Monoclinic AsPS3 from first principles

This crystal was built from As2S3 (P21/c) by replacing 50% of the As by P in an ordered pattern.

The geometry is from r2SCAN+D3(BJ) (our DFT code, 500 eV cutoff) under symmetry constraints. Single-point runs followed with the hybrid HSE06+D3(BJ) (VASP).

Computing times, on virtual CPUs of a shared Intel Xeon server
Method | k-points | One run
r2SCAN+D3(BJ) (our DFT code) | 5×2×2 | 2.7 min on 2 CPUs
MS-PBEl (VASP) | 5×2×2 | not given
r2SCAN+D3(BJ)-ATM (our DFT code) | 5×2×2 | 2.6 min on 1 CPU
HSE06+D3(BJ) (VASP) | 3×1×1 | not given
HISS+SOC (our DFT code) | 3×1×1 | 8.1 min on 2 CPUs
One run is the wall time to compute the 20-atom cell from scratch, at fixed geometry with those k-points, plus any analysis of its bands, orbitals and charges, which differs between methods.

The formation energy's elemental references include orthorhombic P and the S8 molecule.

The crystal is monoclinic (Pc). Its primitive cell in extended XYZ format, in Å:
20
Lattice="4.3399 0 -0.0057 0 9.592 0 -4.2187 0 11.0974" pbc="T T T"
S -2.462 1.998 6.876
S 2.592 7.638 4.131
S 0.482 6.75 9.68
S -0.353 2.798 1.327
S -2.016 5.782 7.24
S 2.019 3.734 3.909
S -0.091 1.062 9.458
S 0.093 8.606 1.691
S -0.029 1.189 4.505
S 0.262 8.333 6.682
S 2.371 6.055 1.133
S -2.138 3.607 10.054
P -2.696 7.616 8.109
P -0.586 6.772 2.561
P 0.683 2.99 5.383
P -1.427 1.806 10.931
As 2.756 1.794 2.96
As 0.647 3.002 8.509
As -0.501 6.461 5.663
As 1.608 7.927 0.115

Property | r2SCAN+D3(BJ) | HSE06+D3(BJ)
Band gap (eV) | 2.27 | 2.97
Formation energy (eV/atom) | −0.250 | n/a
Volume per atom (Å³) | 23.09 | n/a

In r2SCAN+D3(BJ) the gap is indirect; the valence edge is mainly S p; the conduction edge is mainly S p and As p. The machine-learned potential PET-OMAD-S+D3(BJ) disagrees on the volume per atom, giving 19.37 Å³. Local-orbital LDA in the program CP2K disagrees on the volume per atom, giving 20.26 Å³.

At 0 K, r2SCAN+D3(BJ) finds no imaginary vibration at the zone centre.